Relaxed structures: PdNiGe

Films of PdNiGe with (10-10) faces were cut to different thicknesses. Each has the bulk's composition, and bare surfaces. Indices refer to the conventional cell of the ordered crystal (P-62m). The in-plane lattice was held at the bulk's, and all atoms relaxed.

PdNiGe (P-62m), relaxed in r2SCAN:
{"group": "P-62m", "cell": {"a": 6.234, "c": 3.574}, "sites": [["Ge", "1b", 0, 0, 0.5], ["Ge", "2c", "1/3", "2/3", 0], ["Ni", "3f", 0, 0.7472, 0], ["Pd", "3g", 0, 0.4031, 0.5]]}

PdNiGe (P-62m), relaxed in PBEsol:
{"group": "P-62m", "cell": {"a": 6.23, "c": 3.524}, "sites": [["Ge", "1a", 0, 0, 0], ["Ge", "2d", "1/3", "2/3", 0.5], ["Ni", "3g", 0, 0.7464, 0.5], ["Pd", "3f", 0, 0.4025, 0]]}

The (10-10) surface of PdNiGe (P-62m), 5.4 Å film, relaxed in r2SCAN:
9
Lattice="6.2347 0 0 0 3.5738 0 0 0 17.34" pbc="T T F"
Pd 4.553 1.787 6.708
Ge 0.01 0 6.833
Ni 2.253 0 7.384
Ni 4.599 0 8.67
Pd 0.547 1.787 8.67
Ge 3.043 1.787 8.67
Ni 2.253 0 9.956
Ge 0.01 0 10.507
Pd 4.553 1.787 10.632

The (10-10) surface of PdNiGe (P-62m), 5.4 Å film, relaxed in PBEsol:
9
Lattice="6.2299 0 0 0 3.5236 0 0 0 17.34" pbc="T T F"
Pd 4.53 1.762 6.711
Ge 0.015 0 6.825
Ni 2.264 0 7.361
Ni 4.609 0 8.67
Pd 0.545 1.762 8.67
Ge 3.032 1.762 8.67
Ni 2.264 0 9.979
Ge 0.015 0 10.515
Pd 4.53 1.762 10.629

The (10-10) surface of PdNiGe (P-62m), 10.8 Å film, relaxed in r2SCAN:
18
Lattice="6.2347 0 0 0 3.5738 0 0 0 22.7209" pbc="T T F"
Pd 4.579 1.787 6.693
Ge 0.058 0 6.804
Ni 2.309 0 7.375
Pd 0.577 1.787 8.636
Ni 4.658 0 8.686
Ge 3.084 1.787 8.653
Ni 2.288 0 10.041
Ge 6.194 0 10.448
Pd 4.309 1.787 10.851
Pd 1.191 1.787 11.87
Ge 3.077 0 12.273
Ni 5.405 0 12.68
Ni 1.54 0 14.035
Pd 3.695 1.787 14.085
Ge 6.201 1.787 14.068
Ni 5.427 0 15.346
Ge 3.176 0 15.917
Pd 1.462 1.787 16.028

The (10-10) surface of PdNiGe (P-62m), 10.8 Å film, relaxed in PBEsol:
18
Lattice="6.2299 0 0 0 3.5236 0 0 0 22.7209" pbc="T T F"
Pd 4.561 1.762 6.704
Ge 0.062 0 6.796
Ni 2.319 0 7.354
Pd 0.577 1.762 8.631
Ni 4.661 0 8.692
Ge 3.075 1.762 8.662
Ni 2.282 0 10.047
Ge 6.191 0 10.448
Pd 4.307 1.762 10.847
Pd 1.192 1.762 11.874
Ge 3.076 0 12.273
Ni 5.397 0 12.674
Ni 1.546 0 14.029
Pd 3.692 1.762 14.09
Ge 6.19 1.762 14.059
Ni 5.434 0 15.367
Ge 3.177 0 15.925
Pd 1.446 1.762 16.017

The (10-10) surface of PdNiGe (P-62m), 16.1 Å film, relaxed in r2SCAN:
27
Lattice="6.2347 0 0 0 3.5738 0 0 0 28.1019" pbc="T T F"
Pd 4.607 1.787 6.686
Ge 0.083 0 6.803
Ni 2.333 0 7.363
Pd 0.601 1.787 8.633
Ge 3.105 1.787 8.644
Ni 4.678 0 8.674
Ni 2.303 0 10.027
Ge 6.207 0 10.449
Pd 4.331 1.787 10.836
Pd 1.208 1.787 11.867
Ge 3.078 0 12.257
Ni 5.408 0 12.684
Ni 1.531 0 14.051
Pd 3.678 1.787 14.051
Ge 6.193 1.787 14.051
Ni 5.408 0 15.418
Ge 3.078 0 15.845
Pd 1.208 1.787 16.235
Pd 4.331 1.787 17.265
Ge 6.207 0 17.653
Ni 2.303 0 18.075
Ni 4.678 0 19.427
Pd 0.601 1.787 19.469
Ge 3.105 1.787 19.458
Ni 2.333 0 20.738
Ge 0.083 0 21.299
Pd 4.607 1.787 21.416

The (10-10) surface of PdNiGe (P-62m), 16.1 Å film, relaxed in PBEsol:
27
Lattice="6.2299 0 0 0 3.5236 0 0 0 28.1019" pbc="T T F"
Pd 4.585 1.762 6.699
Ge 0.084 0 6.795
Ni 2.341 0 7.344
Pd 0.598 1.762 8.63
Ni 4.679 0 8.684
Ge 3.095 1.762 8.655
Ni 2.296 0 10.035
Ge 6.204 0 10.45
Pd 4.327 1.762 10.837
Pd 1.21 1.762 11.874
Ge 3.079 0 12.258
Ni 5.405 0 12.679
Ni 1.54 0 14.051
Pd 3.684 1.762 14.051
Ge 6.192 1.762 14.051
Ni 5.405 0 15.423
Ge 3.079 0 15.843
Pd 1.21 1.762 16.228
Pd 4.327 1.762 17.265
Ge 6.204 0 17.652
Ni 2.296 0 18.067
Ni 4.679 0 19.417
Ge 3.095 1.762 19.447
Pd 0.598 1.762 19.472
Ni 2.341 0 20.757
Ge 0.084 0 21.307
Pd 4.585 1.762 21.403

The (10-10) surface of PdNiGe (P-62m), 21.5 Å film, relaxed in r2SCAN:
36
Lattice="6.2347 0 0 0 3.5738 0 0 0 33.4828" pbc="T T F"
Pd 4.62 1.787 6.672
Ge 0.097 0 6.79
Ni 2.347 0 7.352
Pd 0.616 1.787 8.621
Ge 3.12 1.787 8.632
Ni 4.693 0 8.661
Ni 2.317 0 10.016
Ge 6.22 0 10.437
Pd 4.344 1.787 10.824
Pd 1.221 1.787 11.857
Ge 3.089 0 12.252
Ni 5.42 0 12.67
Ni 1.539 0 14.04
Pd 3.687 1.787 14.046
Ge 6.2 1.787 14.041
Ni 5.408 0 15.402
Ge 3.077 0 15.846
Pd 1.214 1.787 16.22
Pd 4.331 1.787 17.262
Ge 6.194 0 17.636
Ni 2.29 0 18.081
Ni 4.657 0 19.443
Pd 0.57 1.787 19.437
Ge 3.083 1.787 19.441
Ni 2.303 0 20.813
Ge 6.206 0 21.231
Pd 4.338 1.787 21.626
Pd 1.226 1.787 22.658
Ge 3.103 0 23.046
Ni 5.435 0 23.467
Ni 1.575 0 24.822
Ge 0.003 1.787 24.851
Pd 3.733 1.787 24.862
Ni 5.464 0 26.131
Ge 3.215 0 26.693
Pd 1.503 1.787 26.81

The (10-10) surface of PdNiGe (P-62m), 21.5 Å film, relaxed in PBEsol:
36
Lattice="6.2299 0 0 0 3.5236 0 0 0 33.4828" pbc="T T F"
Pd 4.597 1.762 6.69
Ge 0.096 0 6.787
Ni 2.354 0 7.337
Pd 0.612 1.762 8.621
Ge 3.108 1.762 8.647
Ni 4.693 0 8.675
Ni 2.308 0 10.027
Ge 6.216 0 10.442
Pd 4.338 1.762 10.828
Pd 1.222 1.762 11.867
Ge 3.089 0 12.256
Ni 5.416 0 12.669
Ni 1.548 0 14.043
Pd 3.692 1.762 14.049
Ge 6.199 1.762 14.044
Ni 5.403 0 15.409
Ge 3.078 0 15.847
Pd 1.215 1.762 16.218
Pd 4.329 1.762 17.265
Ge 6.193 0 17.636
Ni 2.289 0 18.074
Ni 4.663 0 19.44
Pd 0.577 1.762 19.434
Ge 3.084 1.762 19.438
Ni 2.301 0 20.814
Ge 6.204 0 21.226
Pd 4.337 1.762 21.616
Pd 1.223 1.762 22.655
Ge 3.101 0 23.04
Ni 5.423 0 23.455
Ni 1.578 0 24.808
Ge 6.223 1.762 24.836
Pd 3.727 1.762 24.861
Ni 5.468 0 26.146
Ge 3.211 0 26.696
Pd 1.482 1.762 26.793
